Relaxed structures: InGaO3

In InGaO3, one In atom in 6 was replaced by Ca or Rh. All runs used one cell of 30 atoms, in which the atoms and the lattice relaxed.

Ca substituting for In in InGaO3 (P63/mmc), 1 in 6, spin-polarized, relaxed in r2SCAN (VASP):
{"group": "P-31m", "cell": {"a": 5.815, "c": 12.023}, "sites": [["Ca", "1a", 0, 0, 0], ["Ga", "6k", 0, 0.3355, 0.7495], ["In", "1b", 0, 0, 0.5], ["In", "2c", "1/3", "2/3", 0], ["In", "2d", "1/3", "2/3", 0.5], ["O", "2e", 0, 0, 0.2463], ["O", "4h", "1/3", "2/3", 0.2585], ["O", "6k", 0, 0.3309, 0.5861], ["O", "6k", 0, 0.3554, 0.9083]]}

Ca substituting for In in InGaO3 (P63/mmc), 1 in 6, spin-polarized, relaxed in PBEsol (VASP):
{"group": "P-31m", "cell": {"a": 5.814, "c": 12.006}, "sites": [["Ca", "1a", 0, 0, 0], ["Ga", "6k", 0, 0.3356, 0.7499], ["In", "1b", 0, 0, 0.5], ["In", "2c", "1/3", "2/3", 0], ["In", "2d", "1/3", "2/3", 0.5], ["O", "2e", 0, 0, 0.246], ["O", "4h", "1/3", "2/3", 0.2584], ["O", "6k", 0, 0.3309, 0.5862], ["O", "6k", 0, 0.3539, 0.9088]]}

Rh substituting for In in InGaO3 (P63/mmc), 1 in 6, relaxed in r2SCAN (VASP):
{"group": "P-31m", "cell": {"a": 5.734, "c": 12.009}, "sites": [["Ga", "6k", 0, 0.3301, 0.7526], ["In", "1b", 0, 0, 0.5], ["In", "2c", "1/3", "2/3", 0], ["In", "2d", "1/3", "2/3", 0.5], ["O", "2e", 0, 0, 0.2563], ["O", "4h", "1/3", "2/3", 0.2428], ["O", "6k", 0, 0.3152, 0.9162], ["O", "6k", 0, 0.3361, 0.5888], ["Rh", "1a", 0, 0, 0]]}

Rh substituting for In in InGaO3 (P63/mmc), 1 in 6, relaxed in PBEsol (VASP):
{"group": "P-31m", "cell": {"a": 5.735, "c": 11.983}, "sites": [["Ga", "6k", 0, 0.3297, 0.753], ["In", "1b", 0, 0, 0.5], ["In", "2c", "1/3", "2/3", 0], ["In", "2d", "1/3", "2/3", 0.5], ["O", "2e", 0, 0, 0.2577], ["O", "4h", "1/3", "2/3", 0.2413], ["O", "6k", 0, 0.3113, 0.9171], ["O", "6k", 0, 0.3367, 0.5888], ["Rh", "1a", 0, 0, 0]]}

Rh substituting for In in InGaO3 (P63/mmc), 1 in 6, relaxed in HSE06 (VASP):
{"group": "P-31m", "cell": {"a": 5.712, "c": 12.007}, "sites": [["Ga", "6k", 0, 0.3301, 0.7527], ["In", "1b", 0, 0, 0.5], ["In", "2c", "1/3", "2/3", 0], ["In", "2d", "1/3", "2/3", 0.5], ["O", "2e", 0, 0, 0.2559], ["O", "4h", "1/3", "2/3", 0.2429], ["O", "6k", 0, 0.3147, 0.9166], ["O", "6k", 0, 0.3359, 0.5886], ["Rh", "1a", 0, 0, 0]]}
